Computed properties of CeMgPO (R-3m)

This crystal was built from CeZnPO (R-3m) by replacing Zn by Mg.

VASP relaxed the cell in PBEsol, with PBE PAW potentials (O, Mg, P, Ce), a 520 eV cutoff, Gaussian smearing of 0.1 eV. That geometry also served for BEEF-vdW (VASP). A copy was also relaxed with the machine-learned potential MACE-MPA-0.

Computing times, on virtual CPUs of a shared AMD EPYC server
Method | k-points | One run
PBEsol (VASP) | 11×11×11 | 3.9 min on 8 CPUs
BEEF-vdW (VASP) | 11×11×11 | 12 min on 2 CPUs
MACE-MPA-0 | n/a | under 1 s on 1 CPU
One run is the wall time to compute the 8-atom cell from scratch, at fixed geometry with those k-points, plus any analysis of its bands, orbitals and charges, which differs between methods.

The formation energy's elemental references include orthorhombic P. BEEF-vdW is a GGA with nonlocal correlation for dispersion forces, fitted with surface chemistry in mind. The density of states is a broadened average over interpolated bands, and can be 20% or more from the value at the Fermi level itself. Bulk CeMgPO was computed with parallel spins. At its relaxed geometry under PBEsol, one antiparallel start ends about 40 meV per magnetic atom higher, and no other order was tried.

The crystal is trigonal (R-3m). Its primitive cell in fractional coordinates:
a, b, c = 4.061, 4.061, 10.555 Å; α, β, γ = 101.09°, 90°, 120°
O 0.8055 0.611 0.4165
O 0.1945 0.389 0.5835
P 0.6099 0.2198 0.8297
P 0.3901 0.7802 0.1703
Mg 0.6969 0.3939 0.0908
Mg 0.3031 0.6061 0.9092
Ce 0.8793 0.7586 0.6379
Ce 0.1207 0.2414 0.3621

At 0 K, MACE-MPA-0 finds no imaginary vibration in a supercell of 32 atoms.

Property | Method and value
Formation energy (eV/atom) | PBEsol gives −1.952, MACE-MPA-0 gives −2.024
Spin moment per atom (μB) | PBEsol gives 0.25, BEEF-vdW gives 0.25
Volume per atom (Å³) | PBEsol gives 18.37, MACE-MPA-0 gives 18.97
Bulk modulus (GPa) | MACE-MPA-0 gives 80
Density of states at E_F (states/eV per atom) | PBEsol gives 1.64, BEEF-vdW gives 1.35

It has no band gap in PBEsol, and the states at the Fermi level are mainly Ce f.